Relaxed structures: Mo3Al

One point defect at a time was put into Mo3Al: Al vacancy; Mo vacancy; C interstitial. The perfect cell has 32 atoms. Its lattice was held, and the atoms relaxed.

A neutral C interstitial in Mo3Al (Pm-3n), 32-atom cell, relaxed in PBEsol (VASP):
33
Lattice="4.9233 4.9233 4.9233 -4.9233 4.9233 -4.9233 -4.9233 -4.9233 4.9233" pbc="T T T"
Mo -3.745 4.914 -2.482
Mo -4.907 2.546 -1.321
Al -4.881 0.064 -0.006
Mo -2.412 1.268 -0.025
Mo -2.413 3.73 0.011
Mo -2.449 6.191 0.013
Mo -7.296 1.268 0.052
Mo -4.756 2.801 1.08
Mo 0.038 2.484 1.232
Mo -0.016 7.414 1.182
C -5.572 1.268 1.775
Mo -1.243 0.046 2.409
Mo 1.254 4.931 2.442
Al 2.426 7.294 2.428
Al -2.463 -2.396 2.456
Mo -3.712 0.08 2.456
Al -7.354 2.473 2.467
Al -2.407 2.526 2.452
Mo -3.645 5.002 2.469
Mo -1.192 4.976 2.462
Mo -6.268 -0.265 2.592
Mo -4.892 2.456 3.635
Mo -4.879 -2.466 3.702
Mo 0.018 2.529 3.678
Mo -2.433 -1.178 4.894
Al -4.896 0.011 4.941
Al 0.004 0.166 4.851
Mo -2.465 1.268 4.882
Mo -2.453 3.714 4.914
Mo 2.466 3.73 4.891
Al -4.892 4.932 4.885
Mo 0.007 2.5 6.157
Mo -1.191 0.036 7.355
